Relaxed structures: RuO2

Superlattices of RuO2 and IrO2 were built with (110) interfaces. Each has n planes of Ru and then n of Ir, and n was varied. Each stands free: its atoms and lattice relaxed, so the two kinds of layer share one in-plane lattice. The two pure crystals are given unstrained, in the same structure.

IrRuO4 (P21/c), 1 + 1 superlattice, relaxed in r2SCAN (VASP) (doubtful):
{"group": "P2_1/c", "cell": {"a": 4.874, "b": 4.873, "c": 4.871, "beta": 90.03}, "sites": [["Ir", "2a", 0, 0, 0], ["O", "4e", 0.1522, 0.649, 0.8523], ["O", "4e", 0.3524, 0.1499, 0.8483], ["Ru", "2d", 0.5, 0, 0.5]]}

IrRuO4 (P21/c), 1 + 1 superlattice, relaxed in PBEsol (VASP):
{"group": "P2_1/c", "cell": {"a": 4.848, "b": 4.847, "c": 4.845, "beta": 90.01}, "sites": [["Ir", "2a", 0, 0, 0], ["O", "4e", 0.1516, 0.1485, 0.6474], ["O", "4e", 0.3528, 0.6497, 0.6512], ["Ru", "2d", 0.5, 0, 0.5]]}

IrRuO4 (P21), 2 + 2 superlattice, relaxed in PBEsol (VASP):
{"group": "P2_1", "cell": {"a": 6.854, "b": 4.846, "c": 6.858, "beta": 90.01}, "sites": [["Ir", "2a", 0.1257, 0.4997, 0.1242], ["Ir", "2a", 0.1276, 0.5015, 0.6253], ["O", "2a", 0.0247, 0.6497, 0.3747], ["O", "2a", 0.126, 0.148, 0.2749], ["O", "2a", 0.1276, 0.8512, 0.9751], ["O", "2a", 0.2276, 0.3486, 0.8746], ["O", "2a", 0.2765, 0.8526, 0.6245], ["O", "2a", 0.3762, 0.6506, 0.2257], ["O", "2a", 0.3778, 0.3507, 0.5244], ["O", "2a", 0.4761, 0.1485, 0.1245], ["Ru", "2a", 0.3757, 0.0006, 0.3741], ["Ru", "2a", 0.378, 0.9982, 0.8749]]}
